Hexagonal TiWVC from first principles

TiWVC was modelled from TiWRuC (P63mc; itself made from Nb2AlC by substitution) by replacing Ru by V.

Structure relaxed by PBEsol in our DFT code. Relaxed separately: the machine-learned potential PET-OMat-S and LDA (GPAW).

Computing times, on virtual CPUs of a shared Intel Xeon (Granite Rapids) server
Method | k-points | One run
PBEsol (our DFT code) | 14×14×3 | 57 s on 1 CPU
LDA (GPAW) | 14×14×3 | not given
PET-OMat-S | n/a | under 1 s on 1 CPU
One run is the wall time to compute the 8-atom cell from scratch, at fixed geometry with those k-points, plus any analysis of its bands, orbitals and charges, which differs between methods.

A machine-learned potential finds that this structure, once disturbed, distorts and gains at least 45 meV per atom. The density of states is a broadened average over interpolated bands, and can be 20% or more from the value at the Fermi level itself. The formation energy's elemental references include diamond-cubic C.

{"space_group": "P63mc (No. 186)", "abc_angstrom": [2.919, 2.919, 13.9], "angles": [90, 90, 120], "sites": [["C", "2a", 0, 0, 0.4995], ["Ti", "2b", 0.3333, 0.6667, 0.41], ["V", "2b", 0.6667, 0.3333, 0.251], ["W", "2b", 0.3333, 0.6667, 0.0895]]}

At 0 K, PBEsol finds it unstable, with imaginary vibration at the zone centre (down to 82i cm⁻¹).

Property | PBEsol | PET-OMat-S | LDA
Formation energy (eV/atom) | −0.169 | −0.177 | −0.163
Volume per atom (Å³) | 12.82 | 13.32 | 12.50
Density of states at E_F (states/eV per atom) | 1.07 | n/a | 1.06
Highest phonon at Γ (cm⁻¹) | 696 | 664 | n/a

It has no band gap in PBEsol, and the states at the Fermi level are mainly V d and W d.